Relaxed structures: KSmPdO3

Films of KSmPdO3 with (100) faces were cut to different thicknesses. Each has the bulk's composition, and bare surfaces. The in-plane lattice was held at the bulk's, and all atoms relaxed.

KSmPdO3 (C2/m), spin-polarized, relaxed in PBEsol (VASP):
{"group": "C2/m", "cell": {"a": 13.051, "b": 3.891, "c": 7.331, "beta": 104.66}, "sites": [["K", "4i", 0.1433, 0, 0.0634], ["O", "4i", 0.0057, 0, 0.3093], ["O", "4i", 0.1524, 0.5, 0.7774], ["O", "4i", 0.1679, 0.5, 0.3674], ["Pd", "4i", 0.0064, 0.5, 0.278], ["Sm", "4i", 0.1507, 0, 0.5767]]}

The (100) surface of KSmPdO3 (C2/m), 6.3 Å film, spin-polarized, relaxed in PBEsol (VASP):
12
Lattice="3.8907 0 0 0 7.331 0 0 0 17.2407" pbc="T T F"
O 0 0.546 6.603
O 0 3.485 6.603
K 1.945 5.681 6.691
Sm 1.945 2.016 6.753
Pd 0 0.356 8.62
O 1.945 0.62 8.62
O 1.945 3.41 8.621
Pd 0 3.674 8.621
Sm 1.945 2.015 10.487
K 1.945 5.68 10.55
O 0 0.545 10.638
O 0 3.484 10.638
